Relaxed structures: SrIr2In2

In SrIr2In2, a fraction x of the Sr atoms was replaced by Ca. Every composition used one cell of 10 atoms with 2 of these sites, and the atoms and the lattice relaxed.

SrIr2In2 (Fmmm), relaxed in PBEsol (GPAW):
{"group": "Fmmm", "cell": {"a": 6.314, "b": 6.336, "c": 10.99}, "sites": [["In", "8f", 0.25, 0.25, 0.25], ["Ir", "8i", 0, 0, 0.3902], ["Sr", "4a", 0, 0, 0]]}

SrIr2In2 (Fmmm), relaxed in rev-vdW-DF2 (VASP):
{"group": "Fmmm", "cell": {"a": 6.36, "b": 6.378, "c": 11.126}, "sites": [["In", "8f", 0.25, 0.25, 0.25], ["Ir", "8i", 0, 0, 0.3906], ["Sr", "4a", 0, 0, 0]]}

SrIr2In2 (Fmmm), relaxed in r2SCAN (VASP):
{"group": "Fmmm", "cell": {"a": 6.372, "b": 6.39, "c": 11.079}, "sites": [["In", "8f", 0.25, 0.25, 0.25], ["Ir", "8i", 0, 0, 0.3906], ["Sr", "4a", 0, 0, 0]]}

SrIr2In2 (Fmmm), relaxed in LDA (SIESTA):
{"group": "Fmmm", "cell": {"a": 6.259, "b": 6.276, "c": 11.064}, "sites": [["In", "8f", 0.25, 0.25, 0.25], ["Ir", "8i", 0, 0, 0.3916], ["Sr", "4a", 0, 0, 0]]}

SrCaIr4In4 (Cmmm), relaxed in rev-vdW-DF2 (VASP):
{"group": "Cmmm", "cell": {"a": 6.301, "b": 11.152, "c": 6.307}, "sites": [["Ca", "2a", 0, 0, 0], ["In", "8m", 0.25, 0.25, 0.2485], ["Ir", "4i", 0, 0.3914, 0], ["Ir", "4j", 0, 0.109, 0.5], ["Sr", "2c", 0, 0.5, 0.5]]}

SrCaIr4In4 (Cmmm), relaxed in r2SCAN (VASP):
{"group": "Cmmm", "cell": {"a": 6.313, "b": 11.096, "c": 6.323}, "sites": [["Ca", "2a", 0, 0, 0], ["In", "8m", 0.25, 0.25, 0.2484], ["Ir", "4i", 0, 0.3913, 0], ["Ir", "4j", 0, 0.1091, 0.5], ["Sr", "2c", 0, 0.5, 0.5]]}

SrCaIr4In4 (Cmmm), relaxed in LDA (SIESTA):
{"group": "Cmmm", "cell": {"a": 6.192, "b": 11.121, "c": 6.197}, "sites": [["Ca", "2a", 0, 0, 0], ["In", "8m", 0.25, 0.25, 0.2486], ["Ir", "4i", 0, 0.3925, 0], ["Ir", "4j", 0, 0.1078, 0.5], ["Sr", "2c", 0, 0.5, 0.5]]}

CaIr2In2 (Fmmm), relaxed in PBEsol (GPAW):
{"group": "Fmmm", "cell": {"a": 6.191, "b": 6.209, "c": 11.047}, "sites": [["Ca", "4a", 0, 0, 0], ["In", "8f", 0.25, 0.25, 0.25], ["Ir", "8i", 0, 0, 0.3914]]}

CaIr2In2 (Fmmm), relaxed in r2SCAN (VASP):
{"group": "Fmmm", "cell": {"a": 6.243, "b": 6.259, "c": 11.125}, "sites": [["Ca", "4a", 0, 0, 0], ["In", "8f", 0.25, 0.25, 0.25], ["Ir", "8i", 0, 0, 0.3918]]}
